Relaxed structures: GaAlN2

In GaAlN2, every N atom was replaced by As or Sb. Each began in the structure of GaAlN2, and the atoms and the lattice relaxed within its symmetry.

GaAlAs2 (R-3m), relaxed in LDA (VASP):
{"group": "R-3m", "cell": {"a": 3.725, "c": 18.123}, "sites": [["Al", "3b", 0, 0, 0.5], ["As", "6c", 0, 0, 0.248], ["Ga", "3a", 0, 0, 0]]}

GaAlSb2 (R-3m), unstable to distortion according to a learned potential, relaxed in LDA (VASP):
{"group": "R-3m", "cell": {"a": 3.983, "c": 19.891}, "sites": [["Al", "3b", 0, 0, 0.5], ["Ga", "3a", 0, 0, 0], ["Sb", "6c", 0, 0, 0.2488]]}

GaAlSb2 (R-3m), unstable to distortion according to a learned potential, relaxed in r2SCAN (VASP):
{"group": "R-3m", "cell": {"a": 4.041, "c": 20.116}, "sites": [["Al", "3b", 0, 0, 0.5], ["Ga", "3a", 0, 0, 0], ["Sb", "6c", 0, 0, 0.2479]]}
